TiRhCu2Ni2 (P-4m2)

This crystal was built from TiRhCu4 (F-43m) by making a 2 + 2 superlattice of Cu and Ni (001) planes.

How was it computed?
r2SCAN: meta-GGA DFT, gave the structure
PBEsol: plane-wave DFT, relaxed for itself
PET-OMat-S: machine-learned potential, relaxed for itself

Computing times, on virtual CPUs of a shared AMD EPYC server
Method | k-points | One run
r2SCAN | 6×6×5 | 88 s on 1 CPU
PBEsol | 6×6×5 | 46 s on 1 CPU
r2SCAN+rVV10 | 6×6×5 | 47 s on 1 CPU
PET-OMat-S | n/a | under 1 s on 1 CPU
One run is the wall time to compute the 12-atom cell from scratch, at fixed geometry with those k-points, plus any analysis of its bands, orbitals and charges, which differs between methods.

The properties listed below are for a state with no moment on Ni. The density of states is a broadened average over interpolated bands, and can be 20% or more from the value at the Fermi level itself. A review of the runs doubts the density of states, as the average over energy may be far from the value at the Fermi level itself, and can even change the other way.

Where are the atoms?
The crystal is tetragonal (P-4m2). Its primitive cell in JSON:
{"lattice_angstrom": [[4.6839, 0.0, 0.0], [0.0, 4.6839, 0.0], [0.0, 0.0, 6.6245]], "species": ["Ti", "Ti", "Ni", "Ni", "Ni", "Ni", "Cu", "Cu", "Cu", "Cu", "Rh", "Rh"], "fractional": [[0.0, 0.0, 0.0], [0.5, 0.5, 0.5], [0.0, 0.7514, 0.379], [0.2486, 0.0, 0.621], [0.0, 0.2486, 0.379], [0.7514, 0.0, 0.621], [0.5, 0.2499, 0.8731], [0.7501, 0.5, 0.1269], [0.5, 0.7501, 0.8731], [0.2499, 0.5, 0.1269], [0.5, 0.0, 0.2491], [0.0, 0.5, 0.7509]]}

What does the calculation predict?
Property | r2SCAN | PBEsol | PET-OMat-S
Formation energy (eV/atom) | −0.240 | −0.248 | −0.220
Volume per atom (Å³) | 12.11 | 11.97 | 12.41
Bulk modulus (GPa) | 207 | 211 | 182
Density of states within 0.4 eV of E_F (states/eV per atom) | 0.83 | 0.90 | n/a
Shear modulus (GPa) | 94 | 97 | 80

It has no band gap in r2SCAN.

What is known of its stability?
At 0 K, PBEsol finds no imaginary vibration at the zone centre.